Relaxed structures: Mn5Co6Ge

In Mn5Co6Ge, a fraction x of the Mn atoms was replaced by Fe. Every composition used one cell of 12 atoms with 5 of these sites, and the atoms and the lattice relaxed.

Mn5Co6Ge (Immm), spin-polarized, relaxed in r2SCAN:
{"group": "Immm", "cell": {"a": 4.013, "b": 5.69, "c": 12.061}, "sites": [["Co", "4h", 0, 0.2511, 0.5], ["Co", "8l", 0, 0.2497, 0.1672], ["Ge", "2d", 0, 0.5, 0], ["Mn", "2a", 0, 0, 0], ["Mn", "4i", 0, 0, 0.3332], ["Mn", "4j", 0, 0.5, 0.3333]]}

Mn3Fe2Co6Ge (Imm2), spin-polarized, relaxed in PBEsol:
{"group": "Imm2", "cell": {"a": 3.983, "b": 5.639, "c": 11.97}, "sites": [["Co", "4d", 0, 0.246, 0.8328], ["Co", "4d", 0, 0.2514, 0.1658], ["Co", "4d", 0, 0.2525, 0.5015], ["Fe", "2a", 0, 0, 0.0005], ["Fe", "2a", 0, 0, 0.6684], ["Ge", "2b", 0, 0.5, 0.9975], ["Mn", "2a", 0, 0, 0.3323], ["Mn", "2b", 0, 0.5, 0.3335], ["Mn", "2b", 0, 0.5, 0.6675]]}

Mn2Fe3Co6Ge (Immm), spin-polarized, relaxed in PBEsol:
{"group": "Immm", "cell": {"a": 3.985, "b": 5.637, "c": 11.973}, "sites": [["Co", "4h", 0, 0.2497, 0.5], ["Co", "8l", 0, 0.25, 0.1668], ["Fe", "2a", 0, 0, 0], ["Fe", "4i", 0, 0, 0.331], ["Ge", "2d", 0, 0.5, 0], ["Mn", "4j", 0, 0.5, 0.3336]]}

MnFe4Co6Ge (Imm2), spin-polarized, relaxed in PBEsol:
{"group": "Imm2", "cell": {"a": 3.978, "b": 5.63, "c": 11.956}, "sites": [["Co", "4d", 0, 0.2478, 0.8333], ["Co", "4d", 0, 0.2504, 0.499], ["Co", "4d", 0, 0.2515, 0.1675], ["Fe", "2a", 0, 0, 0.0004], ["Fe", "2a", 0, 0, 0.3307], ["Fe", "2a", 0, 0, 0.6692], ["Fe", "2b", 0, 0.5, 0.3336], ["Ge", "2b", 0, 0.5, 0.9999], ["Mn", "2b", 0, 0.5, 0.6665]]}

Fe5Co6Ge (Immm), spin-polarized, relaxed in PBEsol:
{"group": "Immm", "cell": {"a": 3.968, "b": 5.62, "c": 11.924}, "sites": [["Co", "4h", 0, 0.2507, 0.5], ["Co", "8l", 0, 0.2497, 0.1673], ["Fe", "2a", 0, 0, 0], ["Fe", "4i", 0, 0, 0.3303], ["Fe", "4j", 0, 0.5, 0.3336], ["Ge", "2d", 0, 0.5, 0]]}
